Relaxed structures: CrN

In CrN, one N atom in 16 was replaced by F or As. All runs used one cell of 32 atoms, in which the atoms and the lattice relaxed.

CrN (Fm-3m), spin-polarized, not the ground state, relaxed in HISS (doubtful):
{"group": "Fm-3m", "cell": {"a": 4.169}, "sites": [["Cr", "4a", 0, 0, 0], ["N", "4b", 0, 0, 0.5]]}

F substituting for N in CrN (Fm-3m), 1 in 16, spin-polarized, not the ground state, relaxed in PBEsol:
{"group": "Im-3m", "cell": {"a": 8.157}, "sites": [["Cr", "8c", 0.25, 0.25, 0.25], ["Cr", "12d", 0, 0.25, 0.5], ["Cr", "12e", 0, 0, 0.2799], ["F", "2a", 0, 0, 0], ["N", "6b", 0, 0, 0.5], ["N", "24h", 0, 0.245, 0.245]]}

F substituting for N in CrN (Fm-3m), 1 in 16, spin-polarized, not the ground state, relaxed in r2SCAN (doubtful):
{"group": "Im-3m", "cell": {"a": 8.397}, "sites": [["Cr", "8c", 0.25, 0.25, 0.25], ["Cr", "12d", 0, 0.25, 0.5], ["Cr", "12e", 0, 0, 0.2628], ["F", "2a", 0, 0, 0], ["N", "6b", 0, 0, 0.5], ["N", "24h", 0, 0.2487, 0.2487]]}

F substituting for N in CrN (Fm-3m), 1 in 16, spin-polarized, not the ground state, relaxed in HSE06 (doubtful):
{"group": "Im-3m", "cell": {"a": 8.389}, "sites": [["Cr", "8c", 0.25, 0.25, 0.25], ["Cr", "12d", 0, 0.25, 0.5], ["Cr", "12e", 0, 0, 0.2619], ["F", "2a", 0, 0, 0], ["N", "6b", 0, 0, 0.5], ["N", "24h", 0, 0.249, 0.249]]}

F substituting for N in CrN (Fm-3m), 1 in 16, spin-polarized, not the ground state, relaxed in HISS (doubtful):
{"group": "Im-3m", "cell": {"a": 8.381}, "sites": [["Cr", "8c", 0.25, 0.25, 0.25], ["Cr", "12d", 0, 0.25, 0.5], ["Cr", "12e", 0, 0, 0.2616], ["F", "2a", 0, 0, 0], ["N", "6b", 0, 0, 0.5], ["N", "24h", 0, 0.2493, 0.2493]]}
